Na6SiWO8 (P2)

This crystal was modelled from Na6SnWO8 (P2; itself made from Li3SbO4 by substitution) by replacing Sn by Si.

Method
The DFT code relaxed the cell in PBEsol, with the DFT code's soft PAW datasets, plane waves to 420 eV, Gaussian smearing of 0.02 eV. That geometry also served for the hybrid HSE06 and r2SCAN. A copy was also relaxed with the machine-learned potential PET-OMat-S.

Computing times, on virtual CPUs of a shared Intel Xeon (Granite Rapids) server
Method | k-points | One run
PBEsol | 5×4×5 | 2.5 min on 1 CPU
r2SCAN | 5×4×5 | 3.4 min on 1 CPU
HSE06 | 3×2×3 | 5.6 min on 1 CPU
PET-OMat-S | n/a | under 1 s on 1 CPU
One run is the wall time to compute the 16-atom cell from scratch, at fixed geometry with those k-points, plus any analysis of its bands, orbitals and charges, which differs between methods.

Spin-orbit coupling is left out of the properties listed below, though the crystal holds W.

Structure
Monoclinic, P2 (No. 3), with a = 5.274 Å, b = 6.626 Å, c = 5.619 Å, β = 107.3°
O 2e (0.186, 0.122, 0.764), 2e (0.701, 0.667, 0.217), 2e (0.219, 0.334, 0.210), 2e (0.289, 0.911, 0.154)
Na 1b (0, 0.384, 1/2), 1d (1/2, 0.605, 1/2), 1a (0, 0.632, 0), 1c (1/2, 0.371, 0), 1d (1/2, 0.106, 1/2), 1b (0, 0.872, 1/2)
Si 1c (1/2, 0.812, 0)
W 1a (0, 0.149, 0)

Si has 4 O at 1.66 to 1.73 Å; W has 6 O at 1.85 to 2.18 Å.

Stability
At 0 K, PET-OMat-S finds no imaginary vibration in a supercell of 32 atoms.

Properties
Property | Method and value
Band gap (eV) | PBEsol gives 3.06, HSE06 gives 4.55, r2SCAN gives 3.43
Formation energy (eV/atom) | PBEsol gives −2.060
Volume per atom (Å³) | PBEsol gives 11.72, PET-OMat-S gives 12.30
Bulk modulus (GPa) | PET-OMat-S gives 57
Harmonic-mean electron mass (m_e) | PBEsol gives 3.393

In PBEsol the gap is direct; the valence edge is mainly O p; the conduction edge is mainly W d and O p.